MnTa2Fe (P4/mmm)

MnTa2Fe was built from HfTi2Fe (P4/mmm; itself made from CoFe by substitution) by replacing Ti by Ta, then replacing Hf by Mn.

Method
The geometry is from LDA (VASP, 500 eV cutoff) under symmetry constraints. Single-point runs followed with r2SCAN+rVV10 (VASP) and PBE (GPAW). Values from the machine-learned potential SevenNet-l3i5 follow a separate relaxation.

Computing times, on virtual CPUs of a shared server
Method | k-points | One run
LDA (VASP) | 13×13×6 | not given
PBE (GPAW) | 13×13×6 | 5.8 min on 2 CPUs
r2SCAN+rVV10 (VASP) | 13×13×6 | not given
SevenNet-l3i5 | n/a | under 1 s on 1 CPU
One run is the wall time to compute the 4-atom cell from scratch, at fixed geometry with those k-points, plus any analysis of its bands, orbitals and charges, which differs between methods.

The density of states is a broadened average over interpolated bands, and can be 20% or more from the value at the Fermi level itself. The formation energy's elemental references include antiferromagnetic fcc Mn. The Fermi velocity is from interpolated bands, which at times puts it 10 to 20% too low. Bulk MnTa2Fe was computed with parallel spins. At its relaxed geometry under LDA, the lower of two antiparallel starts ends within 15 meV per magnetic atom, so the true order is left open.

Structure
The crystal is tetragonal (P4/mmm). Its primitive cell in POSCAR format:
MnTa2Fe
1.0
3.0079 0 0
0 3.0079 0
0 0 5.9796
Ta Fe Mn
2 1 1
Direct
0.5 0.5 0.2506
0.5 0.5 0.7494
0 0 0
0 0 0.5

Properties
Property | Method and value
Formation energy (eV/atom) | LDA gives −0.242, SevenNet-l3i5 gives −0.237
Spin moment per atom (μB) | LDA gives 0.15, r2SCAN+rVV10 gives 0.21, PBE gives 0.18
Volume per atom (Å³) | LDA gives 13.53, SevenNet-l3i5 gives 14.05
Bulk modulus (GPa) | SevenNet-l3i5 gives 222
Density of states at E_F (states/eV per atom) | LDA gives 0.72, r2SCAN+rVV10 gives 0.57, PBE gives 0.63
Mean Fermi velocity (10⁵ m/s) | LDA gives 3.3, r2SCAN+rVV10 gives 4.0, PBE gives 3.7

It has no band gap in LDA, and the states at the Fermi level are mainly Fe d, Ta d and Mn d.

Stability
At 0 K, SevenNet-l3i5 finds no imaginary vibration in a supercell of 16 atoms.